Crystal record: ZrAgSn (P63mc)

ZrAgSn was derived from ZrPdSn (P63mc) by replacing Pd by Ag.

How was it computed?
The geometry is from r2SCAN (our DFT code, 500 eV cutoff) under symmetry constraints. Values from PBEsol (our DFT code) follow a separate relaxation.

Computing times, on virtual CPUs of a shared AMD EPYC server
Method | k-points | One run
r2SCAN (our DFT code) | 9×9×5 | 54 s on 1 CPU
PBEsol (our DFT code) | 9×9×5 | 32 s on 1 CPU
MS-PBEl (VASP) | 9×9×5 | not given
LAK (VASP) | 9×9×5 | not given
HSE06 (our DFT code) | 7×7×4 | 95 s on 4 CPUs
One run is the wall time to compute the 6-atom cell from scratch, at fixed geometry with those k-points, plus any analysis of its bands, orbitals and charges, which differs between methods.

The plasma energy is the unscreened one, from the bands' slopes on the Fermi surface, which was sampled on a fine grid of its own, and not on the k-mesh. It is not the plasmon's energy, which is shifted by transitions between bands. Among metals that have been measured, Drude fits to optical data mostly come within 10% of such values for simple and noble metals. They are up to about 40% lower for transition metals and their compounds, and lower still for strongly correlated ones. The mean over directions is a root mean square, and can be far from the value in any one direction: here the values in the basal plane and along c differ by a factor of up to 2.3. The resistivity is only the part that phonons cause in a perfect, ordered crystal, by the Boltzmann equation with harmonic phonons and no thermal expansion. In tests, half of 74 compounds measured 1.1 to 2 times r2SCAN's value, or 1.2 to 2.1 times PBEsol's, in part from their defects. A quarter measured more, carbides often several times as much, and a few about a third less than was computed. The mean over directions is the inverse of the mean conductivity, and is near a polycrystal's value.

Where are the atoms?
The crystal is hexagonal, P63mc (No. 186), with a = 4.695 Å, c = 6.511 Å. Its sites are Zr 2a (0, 0, 0.484); Ag 2b (1/3, 2/3, 0.203); Sn 2b (2/3, 1/3, 0.243).

What does the calculation predict?
Method | Formation energy (eV/atom) | Volume per atom (Å³) | Resistivity from phonons at 300 K (mean over directions), in μΩ cm | Drude plasma energy (mean over directions), in eV
r2SCAN | −0.307 | 20.72 | 54.6 | 2.83
PBEsol | −0.364 | 20.11 | 58.4 | 2.77

It has no band gap in r2SCAN, and the states at the Fermi level are mainly Zr d. It has none in HSE06 either. LAK in the program VASP disagrees on the formation energy, giving −0.157 eV/atom.

What is known of its stability?
At 0 K, r2SCAN finds no imaginary vibration in a supercell of 108 atoms. Local-orbital AM05 in the program SIESTA relaxes the crystal into a higher symmetry, or very nearly so.